Relaxed structures: Ti2HfCN2

In Ti2HfCN2, one Ti atom in 8 was replaced by V, Mo or W. All runs used one cell of 24 atoms, in which the atoms and the lattice relaxed.

V substituting for Ti in Ti2HfCN2 (P-3m1), 1 in 8, relaxed in LDA (VASP):
{"group": "P3m1", "cell": {"a": 6.129, "c": 7.37}, "sites": [["C", "1c", "2/3", "1/3", 0.5003], ["C", "3d", 0.165, 0.33, 0.4977], ["Hf", "1c", "2/3", "1/3", 0.9982], ["Hf", "3d", 0.1661, 0.3323, 0.0023], ["N", "1a", 0, 0, 0.829], ["N", "1b", "1/3", "2/3", 0.1721], ["N", "3d", 0.0009, 0.5004, 0.8292], ["N", "3d", 0.3342, 0.1671, 0.1724], ["Ti", "1b", "1/3", "2/3", 0.6534], ["Ti", "3d", 0.3316, 0.1658, 0.6557], ["Ti", "3d", 0.5009, 0.0017, 0.3414], ["V", "1a", 0, 0, 0.351]]}

Mo substituting for Ti in Ti2HfCN2 (P-3m1), 1 in 8, relaxed in LDA (VASP):
{"group": "P3m1", "cell": {"a": 6.151, "c": 7.394}, "sites": [["C", "1c", "2/3", "1/3", 0.5003], ["C", "3d", 0.1684, 0.3368, 0.5011], ["Hf", "1c", "2/3", "1/3", 0.9957], ["Hf", "3d", 0.1661, 0.3322, 0.002], ["Mo", "1a", 0, 0, 0.3491], ["N", "1a", 0, 0, 0.8289], ["N", "1b", "1/3", "2/3", 0.1718], ["N", "3d", 0.0012, 0.5006, 0.8296], ["N", "3d", 0.3406, 0.1703, 0.1699], ["Ti", "1b", "1/3", "2/3", 0.6536], ["Ti", "3d", 0.3311, 0.1656, 0.656], ["Ti", "3d", 0.5011, 0.0022, 0.3416]]}

W substituting for Ti in Ti2HfCN2 (P-3m1), 1 in 8, relaxed in LDA (VASP):
{"group": "P3m1", "cell": {"a": 6.144, "c": 7.409}, "sites": [["C", "1c", "2/3", "1/3", 0.5002], ["C", "3d", 0.1674, 0.3349, 0.5003], ["Hf", "1c", "2/3", "1/3", 0.9975], ["Hf", "3d", 0.1666, 0.3332, 0], ["N", "1a", 0, 0, 0.8284], ["N", "1b", "1/3", "2/3", 0.1716], ["N", "3d", 0.0004, 0.5002, 0.8289], ["N", "3d", 0.3368, 0.1684, 0.1714], ["Ti", "1b", "1/3", "2/3", 0.6528], ["Ti", "3d", 0.3333, 0.1667, 0.6579], ["Ti", "3d", 0.5013, 0.0025, 0.3411], ["W", "1a", 0, 0, 0.3507]]}
